Relaxed structures: SrVZnF6

In SrVZnF6, every Sr atom was replaced by Ca or Ba. Each began in the structure of SrVZnF6, and the atoms and the lattice relaxed within its symmetry.

SrVZnF6 (P312), spin-polarized, relaxed in LDA (GPAW):
{"group": "P312", "cell": {"a": 5.32, "c": 5.0}, "sites": [["F", "6l", 0.3378, 0.0282, 0.2854], ["Sr", "1c", "1/3", "2/3", 0], ["V", "1b", 0, 0, 0.5], ["Zn", "1f", "2/3", "1/3", 0.5]]}

SrVZnF6 (P312), spin-polarized, relaxed in r2SCAN+D3(BJ) (our DFT code):
{"group": "P312", "cell": {"a": 5.376, "c": 5.149}, "sites": [["F", "6l", 0.3395, 0.0296, 0.2844], ["Sr", "1c", "1/3", "2/3", 0], ["V", "1b", 0, 0, 0.5], ["Zn", "1f", "2/3", "1/3", 0.5]]}

SrVZnF6 (P312), spin-polarized, relaxed in WC (SIESTA):
{"group": "P312", "cell": {"a": 5.407, "c": 5.154}, "sites": [["F", "6l", 0.3369, 0.0281, 0.2857], ["Sr", "1c", "1/3", "2/3", 0], ["V", "1b", 0, 0, 0.5], ["Zn", "1f", "2/3", "1/3", 0.5]]}

CaVZnF6 (P312), spin-polarized, relaxed in PBEsol (our DFT code):
{"group": "P312", "cell": {"a": 5.32, "c": 4.819}, "sites": [["Ca", "1c", "1/3", "2/3", 0], ["F", "6l", 0.337, 0.0157, 0.2746], ["V", "1b", 0, 0, 0.5], ["Zn", "1f", "2/3", "1/3", 0.5]]}

CaVZnF6 (P312), spin-polarized, relaxed in r2SCAN (our DFT code):
{"group": "P312", "cell": {"a": 5.327, "c": 4.84}, "sites": [["Ca", "1c", "1/3", "2/3", 0], ["F", "6l", 0.3396, 0.0175, 0.2738], ["V", "1b", 0, 0, 0.5], ["Zn", "1f", "2/3", "1/3", 0.5]]}

CaVZnF6 (P312), spin-polarized, relaxed in r2SCAN+D3(BJ) (our DFT code):
{"group": "P312", "cell": {"a": 5.318, "c": 4.805}, "sites": [["Ca", "1c", "1/3", "2/3", 0], ["F", "6l", 0.3396, 0.0179, 0.2726], ["V", "1b", 0, 0, 0.5], ["Zn", "1f", "2/3", "1/3", 0.5]]}

BaVZnF6 (P312), spin-polarized, relaxed in PBEsol (our DFT code):
{"group": "P312", "cell": {"a": 5.446, "c": 5.473}, "sites": [["Ba", "1c", "1/3", "2/3", 0], ["F", "6l", 0.3365, 0.0376, 0.2969], ["V", "1b", 0, 0, 0.5], ["Zn", "1f", "2/3", "1/3", 0.5]]}

BaVZnF6 (P312), spin-polarized, relaxed in r2SCAN (our DFT code):
{"group": "P312", "cell": {"a": 5.445, "c": 5.554}, "sites": [["Ba", "1c", "1/3", "2/3", 0], ["F", "6l", 0.3393, 0.0411, 0.2968], ["V", "1b", 0, 0, 0.5], ["Zn", "1f", "2/3", "1/3", 0.5]]}

BaVZnF6 (P312), spin-polarized, relaxed in LDA (GPAW):
{"group": "P312", "cell": {"a": 5.369, "c": 5.391}, "sites": [["Ba", "1c", "1/3", "2/3", 0], ["F", "6l", 0.3376, 0.0403, 0.2969], ["V", "1b", 0, 0, 0.5], ["Zn", "1f", "2/3", "1/3", 0.5]]}

BaVZnF6 (P312), spin-polarized, relaxed in r2SCAN+D3(BJ) (our DFT code):
{"group": "P312", "cell": {"a": 5.43, "c": 5.529}, "sites": [["Ba", "1c", "1/3", "2/3", 0], ["F", "6l", 0.3393, 0.0417, 0.2956], ["V", "1b", 0, 0, 0.5], ["Zn", "1f", "2/3", "1/3", 0.5]]}

BaVZnF6 (P312), spin-polarized, relaxed in WC (SIESTA):
{"group": "P312", "cell": {"a": 5.461, "c": 5.499}, "sites": [["Ba", "1c", "1/3", "2/3", 0], ["F", "6l", 0.3367, 0.0394, 0.2958], ["V", "1b", 0, 0, 0.5], ["Zn", "1f", "2/3", "1/3", 0.5]]}

CaVZnF6 (P312), held on the lattice of SrVZnF6, spin-polarized, relaxed in HSE06 (our DFT code):
{"group": "P312", "cell": {"a": 5.416, "c": 5.198}, "sites": [["Ca", "1c", "1/3", "2/3", 0], ["F", "6l", 0.3388, 0.0156, 0.2839], ["V", "1b", 0, 0, 0.5], ["Zn", "1f", "2/3", "1/3", 0.5]]}

CaVZnF6 (P312), held on the lattice of SrVZnF6, spin-polarized, relaxed in PBEsol (our DFT code):
{"group": "P312", "cell": {"a": 5.387, "c": 5.13}, "sites": [["Ca", "1c", "1/3", "2/3", 0], ["F", "6l", 0.3367, 0.0141, 0.2837], ["V", "1b", 0, 0, 0.5], ["Zn", "1f", "2/3", "1/3", 0.5]]}

CaVZnF6 (P312), held on the lattice of SrVZnF6, spin-polarized, relaxed in r2SCAN (our DFT code):
{"group": "P312", "cell": {"a": 5.387, "c": 5.18}, "sites": [["Ca", "1c", "1/3", "2/3", 0], ["F", "6l", 0.3396, 0.0156, 0.2833], ["V", "1b", 0, 0, 0.5], ["Zn", "1f", "2/3", "1/3", 0.5]]}

CaVZnF6 (P312), held on the lattice of SrVZnF6, spin-polarized, relaxed in r2SCAN+D3(BJ) (our DFT code):
{"group": "P312", "cell": {"a": 5.376, "c": 5.149}, "sites": [["Ca", "1c", "1/3", "2/3", 0], ["F", "6l", 0.3396, 0.0157, 0.2823], ["V", "1b", 0, 0, 0.5], ["Zn", "1f", "2/3", "1/3", 0.5]]}
